Relaxed structures: TaNbSiGe

Hydrostatic pressure was applied to TaNbSiGe. The atoms and the lattice relaxed at each pressure.

TaNbSiGe (Pmm2), at 1.5 GPa, relaxed in PBEsol (VASP):
{"group": "Pmm2", "cell": {"a": 3.196, "b": 8.104, "c": 4.932}, "sites": [["Ge", "1a", 0, 0, 0.3746], ["Ge", "1c", 0.5, 0, 0.877], ["Nb", "2h", 0.5, 0.2547, 0.5211], ["Si", "1b", 0, 0.5, 0.3815], ["Si", "1d", 0.5, 0.5, 0.8759], ["Ta", "2g", 0, 0.2564, 0.0214]]}

TaNbSiGe (Pmm2), at 3 GPa, relaxed in PBEsol (VASP):
{"group": "Pmm2", "cell": {"a": 3.187, "b": 8.094, "c": 4.913}, "sites": [["Ge", "1a", 0, 0, 0.375], ["Ge", "1c", 0.5, 0, 0.8773], ["Nb", "2h", 0.5, 0.2547, 0.5207], ["Si", "1b", 0, 0.5, 0.3819], ["Si", "1d", 0.5, 0.5, 0.8761], ["Ta", "2g", 0, 0.2563, 0.0211]]}

TaNbSiGe (Pmm2), at 6 GPa, relaxed in PBEsol (VASP):
{"group": "Pmm2", "cell": {"a": 3.169, "b": 8.075, "c": 4.876}, "sites": [["Ge", "1a", 0, 0, 0.3757], ["Ge", "1c", 0.5, 0, 0.8778], ["Nb", "2h", 0.5, 0.2546, 0.5201], ["Si", "1b", 0, 0.5, 0.3826], ["Si", "1d", 0.5, 0.5, 0.8767], ["Ta", "2g", 0, 0.2562, 0.0205]]}
